Relaxed structures: Hf3ZrC2N2

Biaxial strain was applied to Hf3ZrC2N2 in the (001) plane. Positive strain is tensile. The atoms and the rest of the lattice relaxed, so that the only stress is the imposed one.

Hf3ZrC2N2 (I4/mmm), -0.75% biaxial strain in the (001) plane, relaxed in r2SCAN (VASP):
{"group": "I4/mmm", "cell": {"a": 4.559, "c": 9.205}, "sites": [["C", "4e", 0, 0, 0.2527], ["Hf", "2b", 0, 0, 0.5], ["Hf", "4d", 0, 0.5, 0.25], ["N", "4c", 0, 0.5, 0], ["Zr", "2a", 0, 0, 0]]}

Hf3ZrC2N2 (I4/mmm), -0.75% biaxial strain in the (001) plane, relaxed in PBEsol (VASP):
{"group": "I4/mmm", "cell": {"a": 4.532, "c": 9.148}, "sites": [["C", "4e", 0, 0, 0.2522], ["Hf", "2b", 0, 0, 0.5], ["Hf", "4d", 0, 0.5, 0.25], ["N", "4c", 0, 0.5, 0], ["Zr", "2a", 0, 0, 0]]}

Hf3ZrC2N2 (I4/mmm), -1.5% biaxial strain in the (001) plane, relaxed in r2SCAN (VASP):
{"group": "I4/mmm", "cell": {"a": 4.524, "c": 9.235}, "sites": [["C", "4e", 0, 0, 0.2528], ["Hf", "2b", 0, 0, 0.5], ["Hf", "4d", 0, 0.5, 0.25], ["N", "4c", 0, 0.5, 0], ["Zr", "2a", 0, 0, 0]]}

Hf3ZrC2N2 (I4/mmm), -1.5% biaxial strain in the (001) plane, relaxed in PBEsol (VASP):
{"group": "I4/mmm", "cell": {"a": 4.498, "c": 9.175}, "sites": [["C", "4e", 0, 0, 0.2523], ["Hf", "2b", 0, 0, 0.5], ["Hf", "4d", 0, 0.5, 0.25], ["N", "4c", 0, 0.5, 0], ["Zr", "2a", 0, 0, 0]]}

Hf3ZrC2N2 (I4/mmm), -2.25% biaxial strain in the (001) plane, relaxed in r2SCAN (VASP):
{"group": "I4/mmm", "cell": {"a": 4.49, "c": 9.266}, "sites": [["C", "4e", 0, 0, 0.2529], ["Hf", "2b", 0, 0, 0.5], ["Hf", "4d", 0, 0.5, 0.25], ["N", "4c", 0, 0.5, 0], ["Zr", "2a", 0, 0, 0]]}

Hf3ZrC2N2 (I4/mmm), -2.25% biaxial strain in the (001) plane, relaxed in PBEsol (VASP):
{"group": "I4/mmm", "cell": {"a": 4.463, "c": 9.202}, "sites": [["C", "4e", 0, 0, 0.2524], ["Hf", "2b", 0, 0, 0.5], ["Hf", "4d", 0, 0.5, 0.25], ["N", "4c", 0, 0.5, 0], ["Zr", "2a", 0, 0, 0]]}

Hf3ZrC2N2 (I4/mmm), -2.25% biaxial strain in the (001) plane, other dimensions held, relaxed in r2SCAN (VASP):
{"group": "I4/mmm", "cell": {"a": 4.49, "c": 9.177}, "sites": [["C", "4e", 0, 0, 0.2527], ["Hf", "2b", 0, 0, 0.5], ["Hf", "4d", 0, 0.5, 0.25], ["N", "4c", 0, 0.5, 0], ["Zr", "2a", 0, 0, 0]]}

Hf3ZrC2N2 (I4/mmm), -2.25% biaxial strain in the (001) plane, other dimensions held, relaxed in PBEsol (VASP):
{"group": "I4/mmm", "cell": {"a": 4.463, "c": 9.122}, "sites": [["C", "4e", 0, 0, 0.2522], ["Hf", "2b", 0, 0, 0.5], ["Hf", "4d", 0, 0.5, 0.25], ["N", "4c", 0, 0.5, 0], ["Zr", "2a", 0, 0, 0]]}
